Relaxed structures: FeVS2Te2

In a sheet of FeVS2Te2, every S atom was replaced by O or Se. Each began in the structure of FeVS2Te2, and the atoms and the in-plane lattice relaxed within its symmetry.

A sheet of FeVS2Te2, spin-polarized, relaxed in PBEsol (VASP):
6
Lattice="5.5737 0 0 0 3.3134 0 0 0 16.1812" pbc="T T F"
S 3.773 0 6.482
S 0.858 1.657 6.634
V 2.831 1.657 7.796
Fe 5.557 0 7.888
Te 0.903 1.657 9.621
Te 3.727 0 9.693

A sheet of FeVSe2Te2, relaxed in PBEsol (VASP):
6
Lattice="5.6688 0 0 0 3.3985 0 0 0 16.362" pbc="T T F"
Se 3.822 0 6.455
Se 0.882 1.699 6.651
Fe 5.591 0 8.044
V 2.95 1.699 7.978
Te 0.904 1.699 9.669
Te 3.802 0 9.84

A sheet of FeVSe2Te2, held on the lattice of FeVS2Te2, relaxed in PBEsol (VASP) (doubtful):
6
Lattice="5.5734 0 0 0 3.3133 0 0 0 16.1812" pbc="T T F"
Se 3.755 0 6.338
Se 0.869 1.657 6.537
Fe 5.493 0 7.948
V 2.901 1.657 7.894
Te 0.893 1.657 9.611
Te 3.738 0 9.784
